Relaxed structures: Cu3Se2

Films of Cu3Se2 with (100) faces were cut to different thicknesses. Each has the bulk's composition, and bare surfaces. The in-plane lattice was held at the bulk's, and all atoms relaxed.

The (100) surface of Cu3Se2 (P-421m), 9.4 Å film, relaxed in PBEsol (VASP):
15
Lattice="6.2376 0 0 0 4.333 0 0 0 22.14" pbc="T T F"
Se 1.425 3.574 6.505
Cu 5.504 3.802 7.253
Cu 3.064 4.134 8.03
Cu 0.946 3.091 8.863
Se 4.753 3.05 9.326
Se 1.624 1.014 9.703
Cu 3.996 0.899 10.116
Cu 0 4.157 11.07
Cu 2.242 0.899 12.024
Se 4.613 1.014 12.437
Se 1.484 3.05 12.814
Cu 5.292 3.091 13.277
Cu 3.173 4.134 14.11
Cu 0.734 3.802 14.887
Se 4.813 3.574 15.635

The (100) surface of Cu3Se2 (P-421m), 12.5 Å film, relaxed in PBEsol (VASP):
20
Lattice="6.2376 0 0 0 4.333 0 0 0 25.2589" pbc="T T F"
Se 1.426 3.767 6.503
Cu 5.507 3.938 7.263
Cu 3.066 4.274 8.047
Cu 0.95 3.238 8.862
Se 4.746 3.169 9.325
Se 1.627 1.156 9.691
Cu 3.989 1.003 10.158
Cu 6.206 4.303 11.039
Cu 2.21 1.043 12.021
Se 4.58 1.158 12.503
Se 1.461 3.175 12.756
Cu 5.328 3.29 13.237
Cu 3.087 0.03 14.22
Cu 0.87 3.33 15.101
Se 4.746 3.177 15.568
Se 1.627 1.164 15.934
Cu 4.068 1.095 16.397
Cu 6.185 0.059 17.212
Cu 2.389 0.395 17.996
Se 4.545 0.566 18.755
